Relaxed structures: Sr2ZnCd3Al2Si2

In Sr2ZnCd3Al2Si2, a fraction x of the Sr atoms was replaced by Ba. Every composition used one cell of 10 atoms with 2 of these sites, and the atoms and the lattice relaxed.

Sr2ZnCd3Al2Si2 (C2), relaxed in r2SCAN+D3(BJ):
{"group": "C2", "cell": {"a": 6.256, "b": 11.176, "c": 6.253, "beta": 90.02}, "sites": [["Al", "4c", 0.2413, 0.1389, 0.739], ["Cd", "2a", 0, 0.0003, 0], ["Cd", "2a", 0, 0.5014, 0], ["Cd", "2b", 0, 0.499, 0.5], ["Si", "4c", 0.2426, 0.8589, 0.2593], ["Sr", "4c", 0.2479, 0.755, 0.7528], ["Zn", "2b", 0, 0.9962, 0.5]]}

Sr2ZnCd3Al2Si2 (C2), relaxed in HISS+SOC:
{"group": "C2", "cell": {"a": 6.297, "b": 11.262, "c": 6.293, "beta": 90.03}, "sites": [["Al", "4c", 0.2425, 0.3594, 0.7595], ["Cd", "2a", 0, 0.0017, 0], ["Cd", "2b", 0, 0, 0.5], ["Cd", "2b", 0, 0.5006, 0.5], ["Si", "4c", 0.2431, 0.6407, 0.2414], ["Sr", "4c", 0.2479, 0.7453, 0.748], ["Zn", "2a", 0, 0.5043, 0]]}

BaSrZnCd3Al2Si2 (P1), relaxed in PBEsol:
10
Lattice="-2.2331 -2.2379 -5.5812 2.2344 2.2321 -5.5793 4.4661 -4.4686 -0.0028" pbc="T T T"
Ba 0.006 -0.02 -11.118
Si 2.235 -2.319 -9.915
Cd 2.243 -0.013 -8.362
Al 4.386 -4.457 -6.839
Sr 2.237 -2.22 -5.531
Si 4.453 -4.4 -4.344
Cd 2.228 -4.459 -2.806
Zn 4.462 -2.24 -2.832
Cd 2.237 -0.006 -2.792
Al 2.317 -2.238 -1.249

BaSrZnCd3Al2Si2 (P1), relaxed in r2SCAN+D3(BJ):
10
Lattice="-2.2473 -2.2513 -5.5953 2.2497 2.2476 -5.5948 4.4956 -4.4975 -0.0025" pbc="T T T"
Ba 0.008 -0.019 -11.148
Si 2.251 -2.33 -9.952
Cd 0.006 -2.259 -8.389
Cd 2.26 -0.013 -8.379
Al 4.417 -4.485 -6.857
Sr 2.252 -2.233 -5.547
Si 4.481 -4.425 -4.362
Cd 2.241 -4.488 -2.809
Zn 4.491 -2.249 -2.832
Al 2.332 -2.255 -1.254

BaSrZnCd3Al2Si2 (P1), relaxed in HSE06:
10
Lattice="-2.2667 -2.2703 -5.6583 2.268 2.264 -5.6562 4.5336 -4.5332 -0.0031" pbc="T T T"
Ba 0.003 -0.018 -11.272
Si 2.269 -2.346 -10.064
Cd 2.276 -0.011 -8.481
Al 4.463 -4.522 -6.917
Sr 2.273 -2.255 -5.611
Si 4.522 -4.471 -4.417
Zn 4.529 -2.274 -2.867
Cd 2.263 -4.523 -2.846
Cd 2.27 -0.006 -2.831
Al 2.34 -2.27 -1.251

BaSrZnCd3Al2Si2 (P1), relaxed in HISS+SOC:
10
Lattice="-2.2601 -2.2625 -5.6413 2.2617 2.2559 -5.6393 4.5204 -4.517 -0.0033" pbc="T T T"
Ba 0.004 -0.019 -11.24
Si 2.263 -2.338 -10.028
Al 4.451 -4.506 -6.892
Sr 2.267 -2.247 -5.596
Si 4.508 -4.455 -4.397
Zn 4.516 -2.267 -2.864
Cd 2.257 -4.508 -2.842
Cd 0.008 -2.267 -2.821
Cd 2.263 -0.006 -2.827
Al 2.333 -2.262 -1.243

Ba2ZnCd3Al2Si2 (C2), relaxed in PBEsol:
{"group": "C2", "cell": {"a": 6.427, "b": 11.118, "c": 6.417, "beta": 90.03}, "sites": [["Al", "4c", 0.2423, 0.6366, 0.2405], ["Ba", "4c", 0.2488, 0.2532, 0.2511], ["Cd", "2a", 0, 0.9989, 0], ["Cd", "2b", 0, 0.0005, 0.5], ["Cd", "2b", 0, 0.4999, 0.5], ["Si", "4c", 0.2422, 0.3633, 0.7592], ["Zn", "2a", 0, 0.4972, 0]]}

Ba2ZnCd3Al2Si2 (C2), relaxed in r2SCAN+D3(BJ):
{"group": "C2", "cell": {"a": 6.476, "b": 11.17, "c": 6.466, "beta": 90.04}, "sites": [["Al", "4c", 0.2425, 0.6365, 0.2403], ["Ba", "4c", 0.2489, 0.2533, 0.2514], ["Cd", "2a", 0, 0.9992, 0], ["Cd", "2b", 0, 0.0012, 0.5], ["Cd", "2b", 0, 0.5003, 0.5], ["Si", "4c", 0.2423, 0.3622, 0.7593], ["Zn", "2a", 0, 0.4978, 0]]}

Ba2ZnCd3Al2Si2 (C2), relaxed in HSE06:
{"group": "C2", "cell": {"a": 6.513, "b": 11.315, "c": 6.504, "beta": 90.0}, "sites": [["Al", "4c", 0.2436, 0.3618, 0.7583], ["Ba", "4c", 0.2488, 0.7467, 0.7492], ["Cd", "2a", 0, 0.0012, 0], ["Cd", "2b", 0, 0.5003, 0.5], ["Cd", "2b", 0, 0.9996, 0.5], ["Si", "4c", 0.2433, 0.6384, 0.2418], ["Zn", "2a", 0, 0.5026, 0]]}

Ba2ZnCd3Al2Si2 (C2), relaxed in HISS+SOC:
{"group": "C2", "cell": {"a": 6.491, "b": 11.288, "c": 6.482, "beta": 90.04}, "sites": [["Al", "4c", 0.2437, 0.3614, 0.7583], ["Ba", "4c", 0.2488, 0.7468, 0.7491], ["Cd", "2a", 0, 0.0016, 0], ["Cd", "2b", 0, 0, 0.5], ["Cd", "2b", 0, 0.5006, 0.5], ["Si", "4c", 0.2433, 0.6379, 0.2417], ["Zn", "2a", 0, 0.503, 0]]}
